Crystal record: Pb3SnGe2P6 (P31m)

Pb3SnGe2P6 was modelled from PbSnP2 (P3m1; itself made from InP by substitution) by replacing 66.7% of the Sn by Ge in an ordered pattern.

We optimised the atoms and lattice with plane-wave r2SCAN+D3(BJ) in VASP, keeping the symmetry. We then ran r2SCAN (VASP) on the result. For comparison we relaxed it with PBE+D3(BJ) (VASP).

Computing times, on virtual CPUs of a shared server
Method | k-points | One run
r2SCAN+D3(BJ) (VASP) | 4×4×3 | not given
r2SCAN+D3(BJ) (GPAW) | 4×4×3 | 7.8 min on 6 CPUs
PBE+D3(BJ) (VASP) | 4×4×3 | not given
r2SCAN (VASP) | 4×4×3 | not given
One run is the wall time to compute the 12-atom cell from scratch, at fixed geometry with those k-points, plus any analysis of its bands, orbitals and charges, which differs between methods.

A machine-learned potential finds that this structure, once disturbed, distorts and gains at least 41 meV per atom. Spin-orbit coupling is left out of the properties listed below, though the crystal holds Pb. The formation energy's elemental references include orthorhombic P.

The crystal is trigonal (P31m). Its primitive cell in extended XYZ format, in Å:
12
Lattice="0 6.6882 0 -5.7921 3.3441 0 0 0 8.7362" pbc="T T T"
P 0 0 7.022
P -1.931 3.344 7.022
P -3.861 6.688 7.206
P -3.861 4.316 3.705
P -0.124 4.53 3.705
P -1.807 1.186 3.705
Ge 0 0 4.727
Ge -1.931 3.344 4.727
Sn -3.861 6.688 4.723
Pb -3.861 4.389 8.51
Pb -0.061 4.494 8.51
Pb -1.87 1.15 8.51

Property | r2SCAN+D3(BJ) | PBE+D3(BJ) | r2SCAN
Band gap (eV) | 0.60 | 0.25 | 0.62
Formation energy (eV/atom) | 0.063 | 0.129 | n/a
Volume per atom (Å³) | 28.20 | 27.85 | n/a
Harmonic-mean electron mass (m_e) | 0.327 | n/a | 0.326
Harmonic-mean hole mass (m_e) | n/a | n/a | 0.43

In r2SCAN+D3(BJ) the gap is indirect; the valence edge is mainly P p.

In r2SCAN+D3(BJ) it is unstable against its elements.